Computed properties of Mn4Fe3Ni (I4/mmm)

This crystal was built from Mn4Co3Ni (I4/mmm) by replacing Co by Fe.

How was it computed?
VASP relaxed the cell in PBEsol, with PBE PAW potentials (Mn_pv, Fe, Ni), a 500 eV cutoff, Gaussian smearing of 0.1 eV. That geometry also served for the hybrid HSE12s (our DFT code).

Computing times, on virtual CPUs of a shared AMD EPYC server
Method | k-points | One run
PBEsol (VASP) | 10×10×10 | not given
r2SCAN (our DFT code) | 10×10×10 | 1.7 min on 4 CPUs
HSE12s (our DFT code) | 8×8×8 | 48 s on 16 CPUs
RPA@PBEsol (VASP) | n/a | not given
PBEsol+DMFT (w2dynamics) | 10×10×10 | not given
One run is the wall time to compute the 8-atom cell from scratch, at fixed geometry with those k-points, plus any analysis of its bands, orbitals and charges, which differs between methods. The RPA's time for a cell covers about twenty starts of its program, on the primitive cell and several k-meshes, which count as one run. DMFT's k-points and times are for primitive cells, which can have fewer atoms, and one run covers its bands and all the iterations of its loop.

The formation energy's elemental references include antiferromagnetic fcc Mn. The anisotropy is the energy with the spins across an axis, as a mean over such directions, less that with them along it. Here that axis is the crystal's main axis of symmetry. It is the spin-orbit part alone, with no dipolar or shape energy, for a perfectly ordered crystal at 0 K, from the magnetic force theorem on a finer k-mesh than the one listed (in the first method, 17×17×17). In tests on 17 metals, PBEsol gave the measured sign for 16, but came within a factor of two for only 10. HSE12s tends to make a metal's bands too wide and its moments too large, so a GGA is often nearer to measurement. HSE12s is a refit of the screened hybrid HSE06, with more exact exchange of half the range. The spins were started parallel, and another order may lie lower.

Where are the atoms?
{"space_group": "I4/mmm (No. 139)", "abc_angstrom": [3.954, 3.954, 11.175], "angles": [90, 90, 90], "sites": [["Mn", "8g", 0, 0.5, 0.1274], ["Fe", "2a", 0, 0, 0], ["Fe", "4e", 0, 0, 0.2506], ["Ni", "2b", 0, 0, 0.5]]}

What is known of its stability?
At 0 K, PBEsol in our DFT code finds no imaginary vibration at the zone centre. In PBEsol it is unstable against its elements. The RPA's numerical error is about 5 meV per atom in a crystal with a clear gap and 15 in one without (40 in a magnetic metal), or at times three times that, so it doesn't resolve smaller differences. Its formation energies count from magnetic elements whose own energies can be 0.1 to 0.2 eV per atom off. In RPA@PBEsol (VASP), at the PBEsol geometry and so with some strain energy, this crystal's formation energy from the elements is 0.128 eV/atom.

What does the calculation predict?
Method | Formation energy (eV/atom) | Spin moment per atom (μB) | Volume per atom (Å³) | Magnetocrystalline anisotropy (positive for an easy axis), in meV/atom
PBEsol | 0.108 | 1.70 | 10.92 | −0.011
HSE12s | n/a | 3.00 | n/a | n/a

It has no band gap in PBEsol, and the states at the Fermi level are mainly Mn d and Fe d. It has none in HSE12s either. The force field MEAM disagrees on the volume per atom, giving 11.93 Å³. r2SCAN in our DFT code disagrees on the volume per atom, giving 11.91 Å³. The hybrid HSE06 in our DFT code has no result, as its electronic state failed the program's own checks. Dynamical mean-field theory (PBEsol+DMFT in w2dynamics; U = 6.6 eV and J = 0.82 eV on Fe d; U = 6 eV and J = 0.76 eV on Mn d; U = 8.5 eV and J = 0.93 eV on Ni d) describes the paramagnet at 600 K. Such results depend on U and J. The paramagnet is a bad metal, in which d electrons of Mn scatter too strongly to form quasiparticles, so it has no mass enhancement. It has unscreened d moments of up to 2.5 μB.